Relaxed structures: Zr2OsCu

One point defect at a time was put into Zr2OsCu: Cu vacancy; Zr-on-Cu antisite; Os vacancy. The perfect cell has 32 atoms. Its lattice was held, and the atoms relaxed.

A neutral Cu vacancy in Zr2OsCu (P4/mmm), 32-atom cell, relaxed in PBE (Quantum ESPRESSO):
{"group": "I4/mmm", "cell": {"a": 9.217, "c": 13.262}, "sites": [["Cu", "2b", 0, 0, 0.5], ["Cu", "4c", 0, 0.5, 0], ["Cu", "8h", 0.2466, 0.2466, 0.5], ["Os", "4d", 0, 0.5, 0.25], ["Os", "4e", 0, 0, 0.2512], ["Os", "8f", 0.25, 0.25, 0.25], ["Zr", "16n", 0, 0.2453, 0.1243], ["Zr", "16n", 0, 0.2514, 0.3739]]}

A neutral Zr-on-Cu antisite in Zr2OsCu (P4/mmm), 32-atom cell, relaxed in PBE (Quantum ESPRESSO):
{"group": "I4/mmm", "cell": {"a": 9.217, "c": 13.262}, "sites": [["Cu", "2b", 0, 0, 0.5], ["Cu", "4c", 0, 0.5, 0], ["Cu", "8h", 0.2484, 0.2484, 0], ["Os", "4d", 0, 0.5, 0.25], ["Os", "4e", 0, 0, 0.252], ["Os", "8f", 0.25, 0.25, 0.25], ["Zr", "2a", 0, 0, 0], ["Zr", "16n", 0, 0.2481, 0.3749], ["Zr", "16n", 0, 0.2543, 0.1284]]}

A neutral Os vacancy in Zr2OsCu (P4/mmm), 32-atom cell, relaxed in PBE (Quantum ESPRESSO):
{"group": "I4/mmm", "cell": {"a": 9.217, "c": 13.262}, "sites": [["Cu", "4d", 0, 0.5, 0.25], ["Cu", "4e", 0, 0, 0.2521], ["Cu", "8f", 0.25, 0.25, 0.25], ["Os", "2b", 0, 0, 0.5], ["Os", "4c", 0, 0.5, 0], ["Os", "8h", 0.2496, 0.2496, 0.5], ["Zr", "16n", 0, 0.2454, 0.1205], ["Zr", "16n", 0, 0.2516, 0.3753]]}
